Relaxed structures: Hf3SSe2Te3

Biaxial strain was applied to Hf3SSe2Te3 in the (0001) plane. Positive strain is tensile. Indices refer to the conventional cell of the ordered crystal (P3m1). The atoms and the rest of the lattice relaxed, so that the only stress is the imposed one.

Hf3SSe2Te3 (P3m1), relaxed in r2SCAN+rVV10 (VASP):
{"group": "P3m1", "cell": {"a": 3.831, "c": 19.41}, "sites": [["Hf", "1b", "1/3", "2/3", 0.0086], ["Hf", "1b", "1/3", "2/3", 0.3099], ["Hf", "1b", "1/3", "2/3", 0.6713], ["S", "1a", 0, 0, 0.2448], ["Se", "1a", 0, 0, 0.9301], ["Se", "1c", "2/3", "1/3", 0.0869], ["Te", "1a", 0, 0, 0.5782], ["Te", "1c", "2/3", "1/3", 0.4057], ["Te", "1c", "2/3", "1/3", 0.7645]]}

Hf3SSe2Te3 (P3m1), relaxed in rev-vdW-DF2 (Quantum ESPRESSO):
{"group": "P3m1", "cell": {"a": 3.795, "c": 19.367}, "sites": [["Hf", "1b", "1/3", "2/3", 0.0083], ["Hf", "1b", "1/3", "2/3", 0.3103], ["Hf", "1b", "1/3", "2/3", 0.6711], ["S", "1a", 0, 0, 0.2438], ["Se", "1a", 0, 0, 0.9278], ["Se", "1c", "2/3", "1/3", 0.0884], ["Te", "1a", 0, 0, 0.5758], ["Te", "1c", "2/3", "1/3", 0.4082], ["Te", "1c", "2/3", "1/3", 0.7662]]}

Hf3SSe2Te3 (P3m1), -1.6% biaxial strain in the (0001) plane, relaxed in r2SCAN+rVV10 (VASP):
{"group": "P3m1", "cell": {"a": 3.769, "c": 19.591}, "sites": [["Hf", "1b", "1/3", "2/3", 0.0086], ["Hf", "1b", "1/3", "2/3", 0.3098], ["Hf", "1b", "1/3", "2/3", 0.6716], ["S", "1a", 0, 0, 0.2437], ["Se", "1a", 0, 0, 0.9294], ["Se", "1c", "2/3", "1/3", 0.0876], ["Te", "1a", 0, 0, 0.5778], ["Te", "1c", "2/3", "1/3", 0.406], ["Te", "1c", "2/3", "1/3", 0.7655]]}

Hf3SSe2Te3 (P3m1), -1.6% biaxial strain in the (0001) plane, relaxed in rev-vdW-DF2 (Quantum ESPRESSO):
{"group": "P3m1", "cell": {"a": 3.734, "c": 19.511}, "sites": [["Hf", "1b", "1/3", "2/3", 0.0081], ["Hf", "1b", "1/3", "2/3", 0.3106], ["Hf", "1b", "1/3", "2/3", 0.6713], ["S", "1a", 0, 0, 0.2428], ["Se", "1a", 0, 0, 0.9269], ["Se", "1c", "2/3", "1/3", 0.089], ["Te", "1a", 0, 0, 0.5755], ["Te", "1c", "2/3", "1/3", 0.4089], ["Te", "1c", "2/3", "1/3", 0.767]]}

Hf3SSe2Te3 (P3m1), -0.8% biaxial strain in the (0001) plane, relaxed in r2SCAN+rVV10 (VASP):
{"group": "P3m1", "cell": {"a": 3.8, "c": 19.5}, "sites": [["Hf", "1b", "1/3", "2/3", 0.0086], ["Hf", "1b", "1/3", "2/3", 0.3099], ["Hf", "1b", "1/3", "2/3", 0.6714], ["S", "1a", 0, 0, 0.2443], ["Se", "1a", 0, 0, 0.9298], ["Se", "1c", "2/3", "1/3", 0.0873], ["Te", "1a", 0, 0, 0.5779], ["Te", "1c", "2/3", "1/3", 0.4058], ["Te", "1c", "2/3", "1/3", 0.7649]]}

Hf3SSe2Te3 (P3m1), -0.8% biaxial strain in the (0001) plane, relaxed in rev-vdW-DF2 (Quantum ESPRESSO):
{"group": "P3m1", "cell": {"a": 3.765, "c": 19.443}, "sites": [["Hf", "1b", "1/3", "2/3", 0.0081], ["Hf", "1b", "1/3", "2/3", 0.3105], ["Hf", "1b", "1/3", "2/3", 0.6712], ["S", "1a", 0, 0, 0.2434], ["Se", "1a", 0, 0, 0.9273], ["Se", "1c", "2/3", "1/3", 0.0886], ["Te", "1a", 0, 0, 0.5757], ["Te", "1c", "2/3", "1/3", 0.4086], ["Te", "1c", "2/3", "1/3", 0.7666]]}

Hf3SSe2Te3 (P3m1), +0.8% biaxial strain in the (0001) plane, relaxed in r2SCAN+rVV10 (VASP):
{"group": "P3m1", "cell": {"a": 3.861, "c": 19.318}, "sites": [["Hf", "1b", "1/3", "2/3", 0.0086], ["Hf", "1b", "1/3", "2/3", 0.3099], ["Hf", "1b", "1/3", "2/3", 0.6712], ["S", "1a", 0, 0, 0.2453], ["Se", "1a", 0, 0, 0.9305], ["Se", "1c", "2/3", "1/3", 0.0866], ["Te", "1a", 0, 0, 0.5784], ["Te", "1c", "2/3", "1/3", 0.4055], ["Te", "1c", "2/3", "1/3", 0.764]]}

Hf3SSe2Te3 (P3m1), +0.8% biaxial strain in the (0001) plane, relaxed in rev-vdW-DF2 (Quantum ESPRESSO):
{"group": "P3m1", "cell": {"a": 3.825, "c": 19.281}, "sites": [["Hf", "1b", "1/3", "2/3", 0.0083], ["Hf", "1b", "1/3", "2/3", 0.3104], ["Hf", "1b", "1/3", "2/3", 0.6709], ["S", "1a", 0, 0, 0.2444], ["Se", "1a", 0, 0, 0.9282], ["Se", "1c", "2/3", "1/3", 0.0881], ["Te", "1a", 0, 0, 0.576], ["Te", "1c", "2/3", "1/3", 0.4079], ["Te", "1c", "2/3", "1/3", 0.7658]]}

Hf3SSe2Te3 (P3m1), +1.6% biaxial strain in the (0001) plane, relaxed in r2SCAN+rVV10 (VASP):
{"group": "P3m1", "cell": {"a": 3.892, "c": 19.234}, "sites": [["Hf", "1b", "1/3", "2/3", 0.0086], ["Hf", "1b", "1/3", "2/3", 0.3098], ["Hf", "1b", "1/3", "2/3", 0.6711], ["S", "1a", 0, 0, 0.2458], ["Se", "1a", 0, 0, 0.931], ["Se", "1c", "2/3", "1/3", 0.0863], ["Te", "1a", 0, 0, 0.5786], ["Te", "1c", "2/3", "1/3", 0.4052], ["Te", "1c", "2/3", "1/3", 0.7636]]}

Hf3SSe2Te3 (P3m1), +1.6% biaxial strain in the (0001) plane, relaxed in rev-vdW-DF2 (Quantum ESPRESSO):
{"group": "P3m1", "cell": {"a": 3.856, "c": 19.19}, "sites": [["Hf", "1b", "1/3", "2/3", 0.0082], ["Hf", "1b", "1/3", "2/3", 0.3106], ["Hf", "1b", "1/3", "2/3", 0.6706], ["S", "1a", 0, 0, 0.2453], ["Se", "1a", 0, 0, 0.9285], ["Se", "1c", "2/3", "1/3", 0.0877], ["Te", "1a", 0, 0, 0.5761], ["Te", "1c", "2/3", "1/3", 0.4079], ["Te", "1c", "2/3", "1/3", 0.7651]]}

Hf3SSe2Te3 (P3m1), +1.6% biaxial strain in the (0001) plane, other dimensions held, relaxed in r2SCAN+rVV10 (VASP):
{"group": "P3m1", "cell": {"a": 3.892, "c": 19.408}, "sites": [["Hf", "1b", "1/3", "2/3", 0.0085], ["Hf", "1b", "1/3", "2/3", 0.3101], ["Hf", "1b", "1/3", "2/3", 0.6711], ["S", "1a", 0, 0, 0.2466], ["Se", "1a", 0, 0, 0.9314], ["Se", "1c", "2/3", "1/3", 0.0855], ["Te", "1a", 0, 0, 0.5793], ["Te", "1c", "2/3", "1/3", 0.4047], ["Te", "1c", "2/3", "1/3", 0.7629]]}

Hf3SSe2Te3 (P3m1), +1.6% biaxial strain in the (0001) plane, other dimensions held, relaxed in rev-vdW-DF2 (Quantum ESPRESSO):
{"group": "P3m1", "cell": {"a": 3.856, "c": 19.368}, "sites": [["Hf", "1b", "1/3", "2/3", 0.0081], ["Hf", "1b", "1/3", "2/3", 0.3107], ["Hf", "1b", "1/3", "2/3", 0.6707], ["S", "1a", 0, 0, 0.2459], ["Se", "1a", 0, 0, 0.929], ["Se", "1c", "2/3", "1/3", 0.0869], ["Te", "1a", 0, 0, 0.5769], ["Te", "1c", "2/3", "1/3", 0.4072], ["Te", "1c", "2/3", "1/3", 0.7645]]}
